Computed properties of La2InCuO4 (C2/m)

This crystal was derived from La2AuCuO4 (C2/m; itself made from LaCuO2 by substitution) by replacing Au by In.

Method
We optimised the atoms and lattice with plane-wave PBEsol in VASP, keeping the symmetry. For comparison we relaxed it with the machine-learned potential MACE-MPA-0.

Computing times, on virtual CPUs of a shared server
Method | k-points | One run
PBEsol (VASP) | 11×11×6 | 3.3 min on 16 CPUs
MACE-MPA-0 | n/a | under 1 s on 1 CPU
One run is the wall time to compute the 8-atom cell from scratch, at fixed geometry with those k-points, plus any analysis of its bands, orbitals and charges, which differs between methods.

A machine-learned potential finds that this structure, once disturbed, distorts and gains at least 58 meV per atom.

Structure
data_La2InCuO4
_symmetry_space_group_name_H-M 'C2/m'
_symmetry_Int_Tables_number 12
_cell_length_a 12.811
_cell_length_b 3.785
_cell_length_c 6.33
_cell_angle_alpha 90
_cell_angle_beta 101.97
_cell_angle_gamma 90
loop_
_atom_site_label
_atom_site_fract_x
_atom_site_fract_y
_atom_site_fract_z
O1 0.1444 0 0.0168
O2 0.3165 0 0.4211
Cu1 0 0 0
La1 0.7311 0 0.2379
In1 0 0.5 0.5

La has 6 O at 2.36 to 2.49 Å.

Properties
Property | Method and value
Band gap (eV) | PBEsol gives 0.21
Formation energy (eV/atom) | PBEsol gives −2.264, MACE-MPA-0 gives −2.369
Volume per atom (Å³) | PBEsol gives 18.76, MACE-MPA-0 gives 19.67
Bulk modulus (GPa) | MACE-MPA-0 gives 75

The PBEsol gap is so narrow that the bands may be crossed or inverted.

Stability
At 0 K, MACE-MPA-0 finds it unstable, with imaginary vibration at the zone centre (down to 79i cm⁻¹).